Computed properties of Ag2Fe2TiSe6 (P-31m)

This crystal was derived from Ag2Cr2TiSe6 (C2/m) by replacing Cr by Fe.

Method
Structure relaxed by PBEsol in the program VASP. Also run on that structure: r2SCAN (GPAW). Relaxed separately: the machine-learned potential MACE-MPA-0.

Computing times, on virtual CPUs of a shared AMD EPYC server
Method | k-points | One run
PBEsol (VASP) | 7×7×7 | not given
r2SCAN (GPAW) | 7×7×7 | 2 h on 8 CPUs
MACE-MPA-0 | n/a | under 1 s on 1 CPU
PBEsol+DMFT (w2dynamics) | 6×6×6 | not given
One run is the wall time to compute the 11-atom cell from scratch, at fixed geometry with those k-points, plus any analysis of its bands, orbitals and charges, which differs between methods. DMFT's k-points and times are for primitive cells, which can have fewer atoms, and one run covers its bands and all the iterations of its loop.

A machine-learned potential finds that this structure, once disturbed, distorts and gains at least 81 meV per atom. The density of states is a broadened average over interpolated bands, and can be 20% or more from the value at the Fermi level itself. The spins were started parallel, and another order may lie lower.

Structure
data_Ag2Fe2TiSe6
_symmetry_space_group_name_H-M 'P-31m'
_symmetry_Int_Tables_number 162
_cell_length_a 5.856
_cell_length_b 5.856
_cell_length_c 7.071
_cell_angle_alpha 90
_cell_angle_beta 90
_cell_angle_gamma 120
loop_
_atom_site_label
_atom_site_fract_x
_atom_site_fract_y
_atom_site_fract_z
Ti1 0 0 0.5
Fe1 0.3333 0.6667 0.5
Se1 0 0.6495 0.2938
Ag1 0.3333 0.6667 0

Stability
At 0 K, MACE-MPA-0 finds it unstable, with imaginary vibration at the zone centre (down to 43i cm⁻¹).

Properties
Method | Formation energy (eV/atom) | Spin moment per atom (μB) | Volume per atom (Å³) | Density of states within 0.4 eV of E_F (states/eV per atom)
PBEsol | −0.359 | 0.13 | 19.09 | 0.60
MACE-MPA-0 | −0.343 | n/a | 20.89 | n/a
r2SCAN | n/a | 0.51 | n/a | 0.73

It has no band gap in PBEsol, and the states at the Fermi level are mainly Fe d. Dynamical mean-field theory (PBEsol+DMFT in w2dynamics; U = 6.6 eV and J = 0.82 eV on Fe d; U = 3.7 eV and J = 0.57 eV on Ti d; a static U of 3 eV on Se p) describes the paramagnet at 600 K. Such results depend on U and J, and some true Mott insulators stay metals. The paramagnet is a Fermi liquid. It has a mass enhancement of 1.9 and unscreened d moments of up to 0.8 μB.